Relaxed structures: Ta2CN

The amount of O in Ta2CN was varied, by putting it in place of one N atom (site 2 of 2) in cells of 48 and 16 atoms. In each cell the atoms and the lattice relaxed.

Ta2CN (P-6m2), relaxed in r2SCAN:
{"group": "P-6m2", "cell": {"a": 2.99, "c": 22.957}, "sites": [["C", "1e", "2/3", "1/3", 0], ["C", "1f", "2/3", "1/3", 0.5], ["C", "2i", "2/3", "1/3", 0.3733], ["N", "2i", "2/3", "1/3", 0.1262], ["N", "2i", "2/3", "1/3", 0.2482], ["Ta", "2g", 0, 0, 0.0616], ["Ta", "2g", 0, 0, 0.1874], ["Ta", "2g", 0, 0, 0.3133], ["Ta", "2g", 0, 0, 0.4375]]}

Ta2CN (P-6m2), relaxed in PBEsol:
{"group": "P-6m2", "cell": {"a": 2.974, "c": 22.863}, "sites": [["C", "1e", "2/3", "1/3", 0], ["C", "1f", "2/3", "1/3", 0.5], ["C", "2i", "2/3", "1/3", 0.3732], ["N", "2i", "2/3", "1/3", 0.1261], ["N", "2i", "2/3", "1/3", 0.2481], ["Ta", "2g", 0, 0, 0.0618], ["Ta", "2g", 0, 0, 0.1873], ["Ta", "2g", 0, 0, 0.3129], ["Ta", "2g", 0, 0, 0.4374]]}

Ta2CN (P-6m2), relaxed in r2SCAN+rVV10+SOC:
{"group": "P-6m2", "cell": {"a": 2.982, "c": 22.907}, "sites": [["C", "1e", "2/3", "1/3", 0], ["C", "1f", "2/3", "1/3", 0.5], ["C", "2i", "2/3", "1/3", 0.3733], ["N", "2i", "2/3", "1/3", 0.1262], ["N", "2i", "2/3", "1/3", 0.2482], ["Ta", "2g", 0, 0, 0.0616], ["Ta", "2g", 0, 0, 0.1873], ["Ta", "2g", 0, 0, 0.3132], ["Ta", "2g", 0, 0, 0.4375]]}

Ta2CN (P-6m2), relaxed in HSEsol:
{"group": "P-6m2", "cell": {"a": 2.965, "c": 22.767}, "sites": [["C", "1e", "2/3", "1/3", 0], ["C", "1f", "2/3", "1/3", 0.5], ["C", "2i", "2/3", "1/3", 0.3733], ["N", "2i", "2/3", "1/3", 0.126], ["N", "2i", "2/3", "1/3", 0.2483], ["Ta", "2g", 0, 0, 0.0617], ["Ta", "2g", 0, 0, 0.1873], ["Ta", "2g", 0, 0, 0.3131], ["Ta", "2g", 0, 0, 0.4373]]}

Ta2CN (P-6m2), relaxed in HSE06:
{"group": "P-6m2", "cell": {"a": 2.982, "c": 22.888}, "sites": [["C", "1e", "2/3", "1/3", 0], ["C", "1f", "2/3", "1/3", 0.5], ["C", "2i", "2/3", "1/3", 0.3734], ["N", "2i", "2/3", "1/3", 0.126], ["N", "2i", "2/3", "1/3", 0.2484], ["Ta", "2g", 0, 0, 0.0616], ["Ta", "2g", 0, 0, 0.1873], ["Ta", "2g", 0, 0, 0.3133], ["Ta", "2g", 0, 0, 0.4374]]}

O substituting for N (site 2 of 2) in Ta2CN (P-6m2), 8.33% O, relaxed in r2SCAN:
{"group": "P31m", "cell": {"a": 5.176, "c": 23.006}, "sites": [["C", "1a", 0, 0, 0.0001], ["C", "1a", 0, 0, 0.3734], ["C", "1a", 0, 0, 0.5002], ["C", "1a", 0, 0, 0.6269], ["C", "2b", "1/3", "2/3", 0.3734], ["C", "2b", "1/3", "2/3", 0.5002], ["C", "2b", "1/3", "2/3", 0.6269], ["C", "2b", "1/3", "2/3", 0.9997], ["N", "1a", 0, 0, 0.2479], ["N", "1a", 0, 0, 0.7517], ["N", "1a", 0, 0, 0.8737], ["N", "2b", "1/3", "2/3", 0.1262], ["N", "2b", "1/3", "2/3", 0.2482], ["N", "2b", "1/3", "2/3", 0.7517], ["N", "2b", "1/3", "2/3", 0.8736], ["O", "1a", 0, 0, 0.1265], ["Ta", "3c", 0, 0.6624, 0.1881], ["Ta", "3c", 0, 0.6629, 0.0605], ["Ta", "3c", 0, 0.6667, 0.8124], ["Ta", "3c", 0, 0.6667, 0.4378], ["Ta", "3c", 0, "2/3", 0.6867], ["Ta", "3c", 0, 0.6667, 0.5627], ["Ta", "3c", 0, 0.6667, 0.9379], ["Ta", "3c", 0, 0.667, 0.3138]]}

O substituting for N (site 2 of 2) in Ta2CN (P-6m2), 8.33% O, relaxed in PBEsol:
{"group": "P31m", "cell": {"a": 5.149, "c": 22.908}, "sites": [["C", "1a", 0, 0, 0.373], ["C", "1a", 0, 0, 0.4998], ["C", "1a", 0, 0, 0.6267], ["C", "1a", 0, 0, 0.9999], ["C", "2b", "1/3", "2/3", 0.0003], ["C", "2b", "1/3", "2/3", 0.373], ["C", "2b", "1/3", "2/3", 0.4998], ["C", "2b", "1/3", "2/3", 0.6266], ["N", "1a", 0, 0, 0.1262], ["N", "1a", 0, 0, 0.2481], ["N", "1a", 0, 0, 0.7522], ["N", "2b", "1/3", "2/3", 0.1263], ["N", "2b", "1/3", "2/3", 0.2481], ["N", "2b", "1/3", "2/3", 0.7519], ["N", "2b", "1/3", "2/3", 0.8739], ["O", "1a", 0, 0, 0.8736], ["Ta", "3c", 0, 0.3331, 0.6866], ["Ta", "3c", 0, 0.3333, 0.0622], ["Ta", "3c", 0, 0.3333, 0.4373], ["Ta", "3c", 0, 0.3333, 0.3129], ["Ta", "3c", 0, 0.3333, 0.5624], ["Ta", "3c", 0, 0.3333, 0.1874], ["Ta", "3c", 0, 0.3369, 0.9393], ["Ta", "3c", 0, 0.3374, 0.812]]}

O substituting for N (site 2 of 2) in Ta2CN (P-6m2), 8.33% O, relaxed in r2SCAN+rVV10+SOC:
{"group": "P31m", "cell": {"a": 5.162, "c": 22.949}, "sites": [["C", "1a", 0, 0, 0.0001], ["C", "1a", 0, 0, 0.3735], ["C", "1a", 0, 0, 0.5002], ["C", "1a", 0, 0, 0.6268], ["C", "2b", "1/3", "2/3", 0.3736], ["C", "2b", "1/3", "2/3", 0.5002], ["C", "2b", "1/3", "2/3", 0.6268], ["C", "2b", "1/3", "2/3", 0.9997], ["N", "1a", 0, 0, 0.248], ["N", "1a", 0, 0, 0.7517], ["N", "1a", 0, 0, 0.8737], ["N", "2b", "1/3", "2/3", 0.1262], ["N", "2b", "1/3", "2/3", 0.2483], ["N", "2b", "1/3", "2/3", 0.7517], ["N", "2b", "1/3", "2/3", 0.8736], ["O", "1a", 0, 0, 0.1265], ["Ta", "3c", 0, 0.6625, 0.1882], ["Ta", "3c", 0, 0.663, 0.0606], ["Ta", "3c", 0, 0.6667, 0.4378], ["Ta", "3c", 0, 0.6667, 0.8124], ["Ta", "3c", 0, 0.6667, 0.6867], ["Ta", "3c", 0, 0.6667, 0.5627], ["Ta", "3c", 0, 0.6668, 0.9379], ["Ta", "3c", 0, 0.6669, 0.3138]]}

O substituting for N (site 2 of 2) in Ta2CN (P-6m2), 8.33% O, relaxed in HSE06:
{"group": "P31m", "cell": {"a": 5.163, "c": 22.925}, "sites": [["C", "1a", 0, 0, 0], ["C", "1a", 0, 0, 0.3733], ["C", "1a", 0, 0, 0.4998], ["C", "1a", 0, 0, 0.6264], ["C", "2b", "1/3", "2/3", 0.0004], ["C", "2b", "1/3", "2/3", 0.3733], ["C", "2b", "1/3", "2/3", 0.4998], ["C", "2b", "1/3", "2/3", 0.6264], ["N", "1a", 0, 0, 0.1262], ["N", "1a", 0, 0, 0.2485], ["N", "1a", 0, 0, 0.7519], ["N", "2b", "1/3", "2/3", 0.1263], ["N", "2b", "1/3", "2/3", 0.2485], ["N", "2b", "1/3", "2/3", 0.7516], ["N", "2b", "1/3", "2/3", 0.8738], ["O", "1a", 0, 0, 0.8735], ["Ta", "3c", 0, 0.3331, 0.6862], ["Ta", "3c", 0, 0.3333, 0.0621], ["Ta", "3c", 0, 0.3333, 0.4373], ["Ta", "3c", 0, 0.3333, 0.3133], ["Ta", "3c", 0, 0.3333, 0.1876], ["Ta", "3c", 0, 0.3333, 0.5622], ["Ta", "3c", 0, 0.3371, 0.9395], ["Ta", "3c", 0, 0.3375, 0.8118]]}

O substituting for N (site 2 of 2) in Ta2CN (P-6m2), 25% O, relaxed in r2SCAN:
16
Lattice="2.9873 0 0 -1.4937 2.5871 0 0 0 23.1066" pbc="T T T"
C 1.494 0.862 0.011
Ta 0 0 1.476
N 1.494 0.862 2.944
Ta 0 0 4.358
N 1.494 0.862 5.751
Ta 0 0 7.25
C 1.494 0.862 8.625
Ta 0 0 10.099
C 1.494 0.862 11.538
Ta 0 0 12.969
C 1.494 0.862 14.454
Ta 0 0 15.817
N 1.494 0.862 17.38
Ta 0 0 18.711
O 1.494 0.862 20.159
Ta 0 0 21.758

O substituting for N (site 2 of 2) in Ta2CN (P-6m2), 25% O, relaxed in PBEsol:
16
Lattice="2.972 0 0 -1.486 2.5739 0 0 0 22.9925" pbc="T T T"
C 1.486 0.858 0.012
Ta 0 0 1.466
N 1.486 0.858 2.922
Ta 0 0 4.33
N 1.486 0.858 5.718
Ta 0 0 7.204
C 1.486 0.858 8.581
Ta 0 0 10.049
C 1.486 0.858 11.484
Ta 0 0 12.911
C 1.486 0.858 14.388
Ta 0 0 15.754
N 1.486 0.858 17.292
Ta 0 0 18.627
O 1.486 0.858 20.067
Ta 0 0 21.639

O substituting for N (site 2 of 2) in Ta2CN (P-6m2), 25% O, relaxed in r2SCAN+rVV10+SOC:
16
Lattice="2.9791 0 0 -1.4896 2.58 0 0 0 23.0525" pbc="T T T"
C 1.49 0.86 0.012
Ta 0 0 1.47
N 1.49 0.86 2.935
Ta 0 0 4.346
N 1.49 0.86 5.738
Ta 0 0 7.231
C 1.49 0.86 8.606
Ta 0 0 10.075
C 1.49 0.86 11.512
Ta 0 0 12.94
C 1.49 0.86 14.42
Ta 0 0 15.783
N 1.49 0.86 17.337
Ta 0 0 18.67
O 1.49 0.86 20.115
Ta 0 0 21.703

O substituting for N (site 2 of 2) in Ta2CN (P-6m2), 25% O, relaxed in HSEsol:
16
Lattice="2.9627 0 0 -1.4813 2.5658 0 0 0 22.9057" pbc="T T T"
C 1.481 0.855 0.005
Ta 0 0 1.462
N 1.481 0.855 2.916
Ta 0 0 4.319
N 1.481 0.855 5.705
Ta 0 0 7.184
C 1.481 0.855 8.552
Ta 0 0 10.01
C 1.481 0.855 11.439
Ta 0 0 12.861
C 1.481 0.855 14.33
Ta 0 0 15.687
N 1.481 0.855 17.229
Ta 0 0 18.553
O 1.481 0.855 19.982
Ta 0 0 21.558

O substituting for N (site 2 of 2) in Ta2CN (P-6m2), 25% O, relaxed in HSE06:
16
Lattice="2.9796 0 0 -1.4898 2.5804 0 0 0 23.0414" pbc="T T T"
C 1.49 0.86 0.008
Ta 0 0 1.474
N 1.49 0.86 2.939
Ta 0 0 4.349
N 1.49 0.86 5.743
Ta 0 0 7.233
C 1.49 0.86 8.605
Ta 0 0 10.07
C 1.49 0.86 11.506
Ta 0 0 12.933
C 1.49 0.86 14.409
Ta 0 0 15.771
N 1.49 0.86 17.326
Ta 0 0 18.656
O 1.49 0.86 20.094
Ta 0 0 21.695
